Relaxed structures from a DFT study of interstitial Na in BP (F-43m)

They can include metastable forms and reference structures, such as a clean host or a free molecule. Learned potentials proposed many of the starting structures, and made any amorphous part.

A periodic cell (B27NaP27, charge +1), relaxed in r2SCAN:
55
Lattice="-6.8043 0 6.8043 0 6.8043 6.8043 -6.8043 6.8043 0" pbc="T T T"
B -2.255 2.254 0.03
B -4.55 4.547 0.031
B -6.804 6.801 0.013
B -2.26 0.021 2.265
B -4.535 2.268 2.277
B -0.022 2.257 2.265
B -6.782 4.544 2.265
B -2.269 4.532 2.276
B -4.546 6.779 2.265
P -3.402 3.4 3.399
P -5.667 5.665 3.401
P -7.942 7.94 3.4
B -2.27 2.269 4.539
B -4.534 4.531 4.54
B -6.804 6.803 4.535
B -4.551 0.022 4.558
B -6.783 2.251 4.558
B -0.022 4.549 4.558
B -9.009 4.596 4.609
B -2.252 6.78 4.558
B -4.596 9.005 4.609
P -5.667 3.401 5.665
P -7.91 5.696 5.692
P -3.403 5.664 5.664
P -10.204 7.941 5.665
P -5.697 7.909 5.691
P -7.942 10.203 5.666
B -4.547 2.255 6.788
B -6.806 4.529 6.808
B -2.257 4.546 6.789
B -9.078 6.801 6.808
B -4.53 6.803 6.809
B -6.802 9.075 6.807
P -10.205 10.204 7.834
P -7.94 3.402 7.94
P -10.203 5.666 7.94
P -5.7 5.697 7.903
P -12.473 7.938 7.94
P -7.909 7.908 7.902
P -3.404 7.94 7.939
P -5.669 10.202 7.939
P -7.94 12.471 7.941
B -4.61 4.611 9.009
B -9 8.996 9.008
B -6.805 6.803 9.082
P -7.94 5.666 10.202
P -10.198 7.832 10.206
P -5.668 7.939 10.202
P -12.576 10.214 10.205
Na -10.207 10.205 10.206
P -7.836 10.197 10.206
P -10.216 12.577 10.207
P -7.936 7.935 12.478
P -12.475 12.474 12.476
P -10.206 10.204 12.579

A periodic cell (B64NaP64, charge +1), relaxed in r2SCAN:
129
Lattice="-9.0723 0 9.0723 0 9.0723 9.0723 -9.0723 9.0723 0" pbc="T T T"
B -0.003 0.004 0.002
B -2.269 2.269 -0.001
B -4.522 4.521 0.031
B -6.819 6.819 0.03
B -2.264 0.004 2.263
B -4.534 2.27 2.267
B -0.002 2.266 2.264
B -6.805 4.536 2.273
B -2.27 4.533 2.267
B -9.071 6.808 2.268
B -4.536 6.805 2.274
B -6.806 9.071 2.267
P -3.406 3.405 3.404
P -5.67 5.67 3.404
P -7.934 7.934 3.403
P -10.206 10.207 3.403
B -4.518 0.033 4.519
B -6.803 2.273 4.535
B -2.269 2.27 4.532
B -9.067 4.538 4.535
B -4.538 4.538 4.538
B -0.034 4.519 4.519
B -11.308 6.821 4.52
B -6.803 6.803 4.538
B -2.273 6.803 4.535
B -9.07 9.071 4.531
B -4.538 9.067 4.536
B -6.819 11.308 4.521
P -5.67 3.403 5.671
P -7.936 5.671 5.671
P -3.404 5.67 5.671
P -10.194 7.946 5.67
P -5.671 7.936 5.672
P -12.466 10.22 5.67
P -7.947 10.193 5.67
P -10.219 12.466 5.671
B -6.819 0.031 6.818
B -9.072 2.269 6.805
B -4.535 2.273 6.804
B -11.308 4.524 6.817
B -6.803 4.538 6.803
B -2.273 4.535 6.804
B -9.067 6.807 6.804
B -4.538 6.803 6.803
B -0.031 6.819 6.817
B -11.331 9.082 6.801
B -6.806 9.068 6.804
B -2.269 9.073 6.806
B -9.083 11.33 6.801
B -4.524 11.31 6.816
B -13.534 6.879 6.878
B -6.879 13.534 6.879
P -7.936 3.403 7.933
P -10.193 5.672 7.944
P -5.671 5.67 7.937
P -7.939 7.939 7.941
P -3.404 7.936 7.933
P -14.743 10.219 7.943
P -10.207 10.206 7.939
P -5.671 10.194 7.944
P -12.474 12.474 7.94
P -10.219 14.742 7.943
P -12.436 7.977 7.976
P -7.978 12.436 7.977
B -6.807 2.269 9.07
B -9.072 4.532 9.069
B -4.537 4.537 9.068
B -11.331 6.801 9.082
B -6.804 6.805 9.068
B -2.269 6.808 9.069
B -13.613 9.082 9.081
B -9.073 9.073 9.074
B -4.533 9.072 9.069
B -11.341 11.341 9.074
B -6.801 11.331 9.081
B -9.083 13.613 9.082
P -10.207 3.402 10.204
P -12.469 5.671 10.218
P -7.946 5.67 10.192
P -14.742 7.944 10.218
P -10.207 7.936 10.207
P -5.67 7.946 10.193
P -17.009 10.206 10.205
P -12.477 10.205 10.207
P -7.936 10.207 10.207
P -3.403 10.207 10.204
P -14.743 12.467 10.193
P -10.206 12.475 10.207
P -5.672 12.468 10.218
P -12.467 14.743 10.192
P -7.944 14.742 10.218
P -10.206 17.008 10.204
B -6.819 4.522 11.308
B -9.082 6.801 11.331
B -4.521 6.819 11.307
B -11.34 9.073 11.34
B -6.801 9.082 11.33
B -13.612 11.332 11.33
B -9.073 11.34 11.341
B -11.331 13.613 11.33
P -7.976 7.977 12.436
P -12.435 12.435 12.435
P -14.743 14.743 12.364
P -10.22 5.67 12.465
P -12.473 7.939 12.474
P -14.742 10.194 12.466
P -10.206 10.206 12.477
P -5.67 10.219 12.466
P -17.012 12.471 12.471
P -7.939 12.473 12.475
P -10.194 14.742 12.466
P -12.47 17.013 12.468
B -6.88 6.878 13.535
B -13.534 13.534 13.534
B -9.082 9.082 13.613
B -11.331 11.331 13.612
P -10.22 7.944 14.741
P -12.469 10.194 14.741
P -7.944 10.219 14.741
P -14.744 12.368 14.741
P -10.193 12.469 14.74
P -17.123 14.74 14.74
Na -14.743 14.744 14.742
P -12.365 14.745 14.741
P -14.741 17.123 14.739
P -10.207 10.208 17.009
P -12.474 12.474 17.008
P -17.014 17.013 17.013
P -14.742 14.742 17.118

A periodic cell (B27NaP27, charge +1), relaxed in HSE06:
55
Lattice="-6.8043 0 6.8043 0 6.8043 6.8043 -6.8043 6.8043 0" pbc="T T T"
B -2.255 2.254 0.03
B -4.55 4.547 0.031
B -6.804 6.801 0.013
B -2.26 0.021 2.265
B -4.535 2.268 2.277
B -0.022 2.257 2.265
B -6.782 4.544 2.265
B -2.269 4.532 2.276
B -4.546 6.779 2.265
P -3.402 3.4 3.399
P -5.667 5.665 3.401
P -7.942 7.94 3.4
B -2.27 2.269 4.539
B -4.534 4.531 4.54
B -6.804 6.803 4.535
B -4.551 0.022 4.558
B -6.783 2.251 4.558
B -0.022 4.549 4.558
B -9.009 4.596 4.609
B -2.252 6.78 4.558
B -4.596 9.005 4.609
P -5.667 3.401 5.665
P -7.91 5.696 5.692
P -3.403 5.664 5.664
P -10.204 7.941 5.665
P -5.697 7.909 5.691
P -7.942 10.203 5.666
B -4.547 2.255 6.788
B -6.806 4.529 6.808
B -2.257 4.546 6.789
B -9.078 6.801 6.808
B -4.53 6.803 6.809
B -6.802 9.075 6.807
P -10.205 10.204 7.834
P -7.94 3.402 7.94
P -10.203 5.666 7.94
P -5.7 5.697 7.903
P -12.473 7.938 7.94
P -7.909 7.908 7.902
P -3.404 7.94 7.939
P -5.669 10.202 7.939
P -7.94 12.471 7.941
B -4.61 4.611 9.009
B -9 8.996 9.008
B -6.805 6.803 9.082
P -7.94 5.666 10.202
P -10.198 7.832 10.206
P -5.668 7.939 10.202
P -12.576 10.214 10.205
Na -10.207 10.205 10.206
P -7.836 10.197 10.206
P -10.216 12.577 10.207
P -7.936 7.935 12.478
P -12.475 12.474 12.476
P -10.206 10.204 12.579

A periodic cell (B27NaP27, net moment 1 μB), relaxed in HSE06:
55
Lattice="-6.8043 0 6.8043 0 6.8043 6.8043 -6.8043 6.8043 0" pbc="T T T"
B -2.255 2.254 0.032
B -4.55 4.547 0.032
B -6.804 6.802 0.014
B -2.259 0.022 2.268
B -4.535 2.268 2.278
B -0.022 2.257 2.268
B -6.781 4.545 2.267
B -2.269 4.532 2.278
B -4.546 6.779 2.267
P -3.402 3.4 3.397
P -5.668 5.667 3.4
P -7.94 7.938 3.399
B -4.535 4.532 4.543
B -6.804 6.803 4.542
B -9.073 9.073 4.543
B -4.551 0.022 4.559
B -6.782 2.252 4.559
B -0.023 4.548 4.559
B -9.008 4.6 4.614
B -2.253 6.78 4.559
B -4.6 9.004 4.613
P -5.668 3.401 5.664
P -7.912 5.694 5.691
P -3.404 5.666 5.663
P -10.204 7.94 5.664
P -5.695 7.911 5.691
P -7.941 10.203 5.664
B -4.548 2.254 6.792
B -6.807 4.53 6.812
B -2.256 4.547 6.792
B -9.077 6.8 6.812
B -4.532 6.804 6.812
B -6.802 9.075 6.812
P -10.206 10.205 7.832
P -7.941 3.401 7.936
P -10.205 5.665 7.936
P -5.7 5.698 7.9
P -12.473 7.938 7.938
P -7.909 7.907 7.899
P -3.403 7.94 7.936
P -5.667 10.203 7.935
P -7.94 12.472 7.938
B -4.613 4.613 9.014
B -8.995 8.992 9.015
B -6.805 6.803 9.083
P -7.941 5.666 10.198
P -10.198 7.83 10.201
P -5.668 7.939 10.198
P -12.577 10.214 10.202
Na -10.207 10.205 10.204
P -7.835 10.196 10.201
P -10.215 12.578 10.202
P -7.937 7.935 12.473
P -12.475 12.473 12.472
P -10.207 10.205 12.574

A periodic cell (B27NaP27, charge +1), relaxed in DD-RSH-CAM:
55
Lattice="-6.8043 0 6.8043 0 6.8043 6.8043 -6.8043 6.8043 0" pbc="T T T"
B -2.255 2.254 0.03
B -4.55 4.547 0.031
B -6.804 6.801 0.013
B -2.26 0.021 2.265
B -4.535 2.268 2.277
B -0.022 2.257 2.265
B -6.782 4.544 2.265
B -2.269 4.532 2.276
B -4.546 6.779 2.265
P -3.402 3.4 3.399
P -5.667 5.665 3.401
P -7.942 7.94 3.4
B -2.27 2.269 4.539
B -4.534 4.531 4.54
B -6.804 6.803 4.535
B -4.551 0.022 4.558
B -6.783 2.251 4.558
B -0.022 4.549 4.558
B -9.009 4.596 4.609
B -2.252 6.78 4.558
B -4.596 9.005 4.609
P -5.667 3.401 5.665
P -7.91 5.696 5.692
P -3.403 5.664 5.664
P -10.204 7.941 5.665
P -5.697 7.909 5.691
P -7.942 10.203 5.666
B -4.547 2.255 6.788
B -6.806 4.529 6.808
B -2.257 4.546 6.789
B -9.078 6.801 6.808
B -4.53 6.803 6.809
B -6.802 9.075 6.807
P -10.205 10.204 7.834
P -7.94 3.402 7.94
P -10.203 5.666 7.94
P -5.7 5.697 7.903
P -12.473 7.938 7.94
P -7.909 7.908 7.902
P -3.404 7.94 7.939
P -5.669 10.202 7.939
P -7.94 12.471 7.941
B -4.61 4.611 9.009
B -9 8.996 9.008
B -6.805 6.803 9.082
P -7.94 5.666 10.202
P -10.198 7.832 10.206
P -5.668 7.939 10.202
P -12.576 10.214 10.205
Na -10.207 10.205 10.206
P -7.836 10.197 10.206
P -10.216 12.577 10.207
P -7.936 7.935 12.478
P -12.475 12.474 12.476
P -10.206 10.204 12.579

A periodic cell (B27NaP27, net moment 1 μB), relaxed in DD-RSH-CAM:
55
Lattice="-6.8043 0 6.8043 0 6.8043 6.8043 -6.8043 6.8043 0" pbc="T T T"
B -2.255 2.254 0.032
B -4.55 4.547 0.032
B -6.804 6.802 0.014
B -2.259 0.022 2.268
B -4.535 2.268 2.278
B -0.022 2.257 2.268
B -6.781 4.545 2.267
B -2.269 4.532 2.278
B -4.546 6.779 2.267
P -3.402 3.4 3.397
P -5.668 5.667 3.4
P -7.94 7.938 3.399
B -4.535 4.532 4.543
B -6.804 6.803 4.542
B -9.073 9.073 4.543
B -4.551 0.022 4.559
B -6.782 2.252 4.559
B -0.023 4.548 4.559
B -9.008 4.6 4.614
B -2.253 6.78 4.559
B -4.6 9.004 4.613
P -5.668 3.401 5.664
P -7.912 5.694 5.691
P -3.404 5.666 5.663
P -10.204 7.94 5.664
P -5.695 7.911 5.691
P -7.941 10.203 5.664
B -4.548 2.254 6.792
B -6.807 4.53 6.812
B -2.256 4.547 6.792
B -9.077 6.8 6.812
B -4.532 6.804 6.812
B -6.802 9.075 6.812
P -10.206 10.205 7.832
P -7.941 3.401 7.936
P -10.205 5.665 7.936
P -5.7 5.698 7.9
P -12.473 7.938 7.938
P -7.909 7.907 7.899
P -3.403 7.94 7.936
P -5.667 10.203 7.935
P -7.94 12.472 7.938
B -4.613 4.613 9.014
B -8.995 8.992 9.015
B -6.805 6.803 9.083
P -7.941 5.666 10.198
P -10.198 7.83 10.201
P -5.668 7.939 10.198
P -12.577 10.214 10.202
Na -10.207 10.205 10.204
P -7.835 10.196 10.201
P -10.215 12.578 10.202
P -7.937 7.935 12.473
P -12.475 12.473 12.472
P -10.207 10.205 12.574
